Orthorhombic NbNiSi4 from first principles

NbNiSi4 was built from TiNiSi4 (F222; itself made from TiSi2 by substitution) by replacing Ti by Nb.

How was it computed?
Structure relaxed by PBE in the program VASP.

Computing times, on virtual CPUs of a shared server
Method | k-points | One run
PBE (VASP) | 10×10×10 | 2.6 min on 1 CPU
One run is the wall time to compute the 6-atom cell from scratch, at fixed geometry with those k-points, plus any analysis of its bands, orbitals and charges, which differs between methods.

A machine-learned potential finds that this structure, once disturbed, distorts and gains at least 37 meV per atom. The density of states is a broadened average over interpolated bands, and can be 20% or more from the value at the Fermi level itself. The properties listed below are for a state with no moment on Ni.

Where are the atoms?
data_NbNiSi4
_symmetry_space_group_name_H-M 'F222'
_symmetry_Int_Tables_number 22
_cell_length_a 4.609
_cell_length_b 8.071
_cell_length_c 8.964
_cell_angle_alpha 90
_cell_angle_beta 90
_cell_angle_gamma 90
loop_
_atom_site_label
_atom_site_fract_x
_atom_site_fract_y
_atom_site_fract_z
Si1 0 0.1607 0
Si2 0.25 0.0844 0.25
Nb1 0.25 0.25 0.75
Ni1 0 0 0.5

What does the calculation predict?
Property | PBE
Formation energy (eV/atom) | −0.122
Volume per atom (Å³) | 13.89
Density of states at E_F (states/eV per atom) | 0.70

It has no band gap in PBE, and the states at the Fermi level are mainly Ni d, Nb d and Si p. The machine-learned potential SevenNet-l3i5 has no result, as it relaxes the crystal to another structure.